Relaxed structures: ZrPCl

Sheets with different numbers of (0001) layers were taken from layered ZrPCl, stacked as in the bulk. Each sheet stands free in vacuum, and its atoms and in-plane lattice relaxed.

A sheet of ZrPCl (P3m1), 1 layer, relaxed in PBE+D3(BJ) (VASP):
3
Lattice="3.6716 0 0 -1.8358 3.1797 0 0 0 16.045" pbc="T T F"
P 0 0 6.496
Zr 1.836 1.06 7.827
Cl 0 2.12 9.564

A sheet of ZrPCl (P3m1), 2 layers, relaxed in PBE+D3(BJ) (VASP):
6
Lattice="3.6646 0 0 -1.8323 3.1736 0 0 0 21.9448" pbc="T T F"
P 0 0 6.461
Zr 1.832 1.058 7.795
Cl 0 2.116 9.524
P 0 0 12.429
Zr 1.832 1.058 13.764
Cl 0 2.116 15.501

A sheet of ZrPCl (P3m1), 3 layers, relaxed in PBE+D3(BJ) (VASP):
9
Lattice="3.6621 0 0 -1.831 3.1715 0 0 0 27.8447" pbc="T T F"
P 0 0 6.429
Zr 1.831 1.057 7.765
Cl 0 2.114 9.494
P 0 0 12.395
Zr 1.831 1.057 13.732
Cl 0 2.114 15.457
P 0 0 18.358
Zr 1.831 1.057 19.695
Cl 0 2.114 21.433
